Trigonal AgRhS2 from first principles

AgRhS2 was built from AgRhS2 (R-3m) by relaxing it anew from a structure of space group P3m1.

We optimised the atoms and lattice with plane-wave HSE06 in VASP, keeping the symmetry. We then ran RPA@r2SCAN (VASP) on the result. For comparison we relaxed it with r2SCAN (VASP).

Computing times, on virtual CPUs of a shared Intel Xeon server
Method | k-points | One run
HSE06 (VASP) | 6×6×3 | not given
r2SCAN (VASP) | 9×9×4 | not given
SCAN (VASP) | 9×9×4 | not given
RPA@r2SCAN (VASP) | n/a | not given
PBEsol+DMFT (w2dynamics) | 12×12×6 | 5.1 min on 8 CPUs
One run is the wall time to compute the 4-atom cell from scratch, at fixed geometry with those k-points, plus any analysis of its bands, orbitals and charges, which differs between methods. Semilocal runs correct the energies, forces and stresses of HSE06 (VASP) for a coarse k-mesh, and a single run's time leaves them out. The RPA's time for a cell covers about twenty starts of its program, on the primitive cell and several k-meshes, which count as one run. DMFT's k-points and times are for primitive cells, which can have fewer atoms, and one run covers its bands and all the iterations of its loop.

A machine-learned potential finds that this structure, once disturbed, distorts and gains at least 76 meV per atom. The formation energy's elemental references include the S8 molecule. The RPA's numerical error is about 5 meV per atom in a crystal with a clear gap and 15 in one without, or at times three times that, so it doesn't resolve smaller differences.

The crystal is trigonal, P3m1 (No. 156), with a = 3.509 Å, c = 6.800 Å. Its sites are S 1a (0, 0, 0.642), 1c (2/3, 1/3, 0.281); Rh 1b (1/3, 2/3, 0.470); Ag 1a (0, 0, 0.000). Ag has 4 S at 2.44 to 2.78 Å; Rh has 6 S at 2.34 to 2.40 Å.

Property | HSE06 | r2SCAN | RPA@r2SCAN
Band gap (eV) | 1.63 | 0.80 | n/a
Formation energy (eV/atom) | −0.482 | −0.412 | −0.403
Volume per atom (Å³) | 18.12 | 18.10 | n/a
Harmonic-mean electron mass (m_e) | n/a | 0.313 | n/a
Harmonic-mean hole mass (m_e) | n/a | 1.08 | n/a

In HSE06 the gap is indirect. The machine-learned potential SevenNet-l3i5 disagrees on the formation energy, giving −0.253 eV/atom. Dynamical mean-field theory (PBEsol+DMFT in w2dynamics; U = 4.5 eV and J = 0.67 eV on Rh d; a static U of 3 eV on S p) describes the paramagnet at 600 K. Such results depend on U and J, and a gap is typically 0.6 eV off. The paramagnet is an insulator, whose states are 37% Rh d just below the gap and 44% just above. It has a gap of about 1.0 eV and no large unscreened d moment.

At 0 K, PBEsol in the program Quantum ESPRESSO finds a vibration that is very soft or unstable. In HSE06 another structure, of space group R-3m, lies 73 meV/atom lower. In RPA@r2SCAN (VASP), at the HSE06 geometry, another structure, of space group R-3m, lies 56 meV/atom lower.